Relaxed structures: CuAlO2

In CuAlO2, one Al atom in 8 was replaced by P, Fe or Te. All runs used one cell of 32 atoms, in which the atoms and the lattice relaxed.

P substituting for Al in CuAlO2 (P63/mmc), 1 in 8, relaxed in r2SCAN:
32
Lattice="5.7732 -0.0041 -0.0209 -2.8901 4.9976 0.0209 -0.0411 0.0237 11.3622" pbc="T T T"
Al 1.42 2.509 0.168
O 2.896 1.657 0.946
O -1.446 4.164 0.897
O -0.01 1.848 1.086
O 1.278 4.078 1.086
Cu 2.879 1.666 2.83
Cu -1.497 4.193 2.831
Cu -0.041 1.73 2.894
Cu 1.364 4.164 2.894
O -0.033 1.684 4.74
O 2.848 1.685 4.703
O -1.482 4.184 4.72
O 1.408 4.18 4.74
Al 2.854 0.015 5.655
Al 5.743 0.013 5.651
Al 1.411 2.514 5.679
Al 4.297 2.514 5.655
O 1.417 0.845 6.627
O 4.299 0.847 6.594
O -0.032 3.348 6.648
O 2.859 3.344 6.627
Cu 4.196 0.906 8.426
Cu 1.427 0.826 8.49
Cu 0.018 3.319 8.518
Cu 2.881 3.344 8.49
O 4.026 1.004 10.215
O 1.436 0.74 10.386
O 0.047 3.302 10.389
O 2.96 3.38 10.386
Al -1.402 2.411 11.344
P -2.686 4.88 11.257
Al 0.094 5.002 11.344

P substituting for Al in CuAlO2 (P63/mmc), 1 in 8, relaxed in PBEsol:
32
Lattice="5.7678 -0.0023 -0.0108 -2.8859 4.9939 0.0109 -0.0213 0.0124 11.3219" pbc="T T T"
Al 1.448 2.492 0.106
O -1.439 4.158 0.912
O 2.913 1.646 0.957
O 0.015 1.818 1.059
O 1.315 4.069 1.059
Cu 2.884 1.663 2.824
Cu -1.473 4.178 2.82
Cu -0.019 1.733 2.872
Cu 1.372 4.141 2.872
O -0.023 1.679 4.712
O 2.854 1.68 4.684
O -1.47 4.177 4.691
O 1.417 4.172 4.711
Al 2.858 0.012 5.641
Al 5.745 0.011 5.641
Al 4.301 2.51 5.641
Al 1.417 2.509 5.661
O 1.421 0.841 6.614
O 4.302 0.844 6.582
O -0.026 3.343 6.624
O 2.864 3.34 6.614
Cu 4.213 0.896 8.408
Cu 1.442 0.83 8.471
Cu 0.011 3.321 8.482
Cu 2.884 3.328 8.471
O 4.095 0.963 10.2
O 0.045 3.302 10.341
O 1.46 0.773 10.352
O 2.942 3.34 10.352
Al -1.388 2.417 11.3
P -2.724 4.9 11.261
Al 0.094 4.985 11.3

P substituting for Al in CuAlO2 (P63/mmc), 1 in 8, relaxed in r2SCAN+rVV10:
32
Lattice="5.7505 -0.0039 -0.0183 -2.8786 4.9782 0.0183 -0.0358 0.0207 11.3464" pbc="T T T"
Al 1.422 2.495 0.156
O 2.891 1.647 0.949
O -1.442 4.148 0.897
O -0.004 1.837 1.083
O 1.279 4.06 1.083
Cu 2.87 1.659 2.827
Cu -1.491 4.177 2.825
Cu -0.035 1.72 2.889
Cu 1.365 4.145 2.889
O -0.029 1.676 4.731
O 2.839 1.677 4.695
O -1.473 4.166 4.709
O 1.406 4.161 4.731
Al 2.845 0.013 5.649
Al 5.724 0.011 5.646
Al 4.283 2.503 5.649
Al 1.408 2.503 5.672
O 1.414 0.84 6.622
O 4.286 0.842 6.587
O -0.03 3.333 6.639
O 2.851 3.329 6.622
Cu 4.186 0.899 8.414
Cu 1.422 0.824 8.482
Cu 0.017 3.306 8.505
Cu 2.869 3.33 8.482
O 4.019 0.995 10.199
O 1.435 0.744 10.373
O 0.048 3.288 10.372
O 2.945 3.359 10.373
P -2.683 4.865 11.246
Al -1.391 2.401 11.328
Al 0.097 4.978 11.328

Fe substituting for Al in CuAlO2 (P63/mmc), 1 in 8, spin-polarized, relaxed in r2SCAN:
{"group": "P-3m1", "cell": {"a": 5.74, "c": 11.303}, "sites": [["Al", "1b", 0, 0, 0.5], ["Al", "3e", 0, 0.5, 0], ["Al", "3f", 0, 0.5, 0.5], ["Cu", "2d", "1/3", "2/3", 0.7495], ["Cu", "6i", 0.1691, 0.3382, 0.2509], ["Fe", "1a", 0, 0, 0], ["O", "2d", "1/3", "2/3", 0.5848], ["O", "2d", "1/3", "2/3", 0.9136], ["O", "6i", 0.1666, 0.3333, 0.4154], ["O", "6i", 0.1744, 0.3487, 0.0875]]}

Fe substituting for Al in CuAlO2 (P63/mmc), 1 in 8, spin-polarized, relaxed in PBEsol:
{"group": "P-3m1", "cell": {"a": 5.746, "c": 11.271}, "sites": [["Al", "1b", 0, 0, 0.5], ["Al", "3e", 0, 0.5, 0], ["Al", "3f", 0, 0.5, 0.5], ["Cu", "2d", "1/3", "2/3", 0.7496], ["Cu", "6i", 0.1695, 0.3391, 0.2507], ["Fe", "1a", 0, 0, 0], ["O", "2d", "1/3", "2/3", 0.5853], ["O", "2d", "1/3", "2/3", 0.9132], ["O", "6i", 0.1666, 0.3333, 0.415], ["O", "6i", 0.1744, 0.3488, 0.088]]}

Fe substituting for Al in CuAlO2 (P63/mmc), 1 in 8, spin-polarized, relaxed in r2SCAN+rVV10:
{"group": "P-3m1", "cell": {"a": 5.721, "c": 11.289}, "sites": [["Al", "1b", 0, 0, 0.5], ["Al", "3e", 0, 0.5, 0], ["Al", "3f", 0, 0.5, 0.5], ["Cu", "2d", "1/3", "2/3", 0.7496], ["Cu", "6i", 0.1689, 0.3378, 0.2509], ["Fe", "1a", 0, 0, 0], ["O", "2d", "1/3", "2/3", 0.585], ["O", "2d", "1/3", "2/3", 0.9136], ["O", "6i", 0.1666, 0.3332, 0.4153], ["O", "6i", 0.1743, 0.3487, 0.0877]]}

Te substituting for Al in CuAlO2 (P63/mmc), 1 in 8, relaxed in r2SCAN:
{"group": "P-3m1", "cell": {"a": 5.925, "c": 11.266}, "sites": [["Al", "1b", 0, 0, 0.5], ["Al", "3e", 0, 0.5, 0], ["Al", "3f", 0, 0.5, 0.5], ["Cu", "2d", "1/3", "2/3", 0.7463], ["Cu", "6i", 0.1725, 0.345, 0.252], ["O", "2d", "1/3", "2/3", 0.5821], ["O", "2d", "1/3", "2/3", 0.909], ["O", "6i", 0.1664, 0.3327, 0.417], ["O", "6i", 0.1899, 0.3799, 0.0862], ["Te", "1a", 0, 0, 0]]}

Te substituting for Al in CuAlO2 (P63/mmc), 1 in 8, relaxed in PBEsol:
{"group": "P-3m1", "cell": {"a": 5.912, "c": 11.283}, "sites": [["Al", "1b", 0, 0, 0.5], ["Al", "3e", 0, 0.5, 0], ["Al", "3f", 0, 0.5, 0.5], ["Cu", "2d", "1/3", "2/3", 0.747], ["Cu", "6i", 0.1716, 0.3433, 0.2529], ["O", "2d", "1/3", "2/3", 0.583], ["O", "2d", "1/3", "2/3", 0.9103], ["O", "6i", 0.1665, 0.333, 0.4169], ["O", "6i", 0.1887, 0.3775, 0.088], ["Te", "1a", 0, 0, 0]]}

Te substituting for Al in CuAlO2 (P63/mmc), 1 in 8, relaxed in r2SCAN+rVV10:
{"group": "P-3m1", "cell": {"a": 5.904, "c": 11.254}, "sites": [["Al", "1b", 0, 0, 0.5], ["Al", "3e", 0, 0.5, 0], ["Al", "3f", 0, 0.5, 0.5], ["Cu", "2d", "1/3", "2/3", 0.7464], ["Cu", "6i", 0.1719, 0.3439, 0.252], ["O", "2d", "1/3", "2/3", 0.5823], ["O", "2d", "1/3", "2/3", 0.9092], ["O", "6i", 0.1664, 0.3327, 0.4169], ["O", "6i", 0.1899, 0.3798, 0.0865], ["Te", "1a", 0, 0, 0]]}
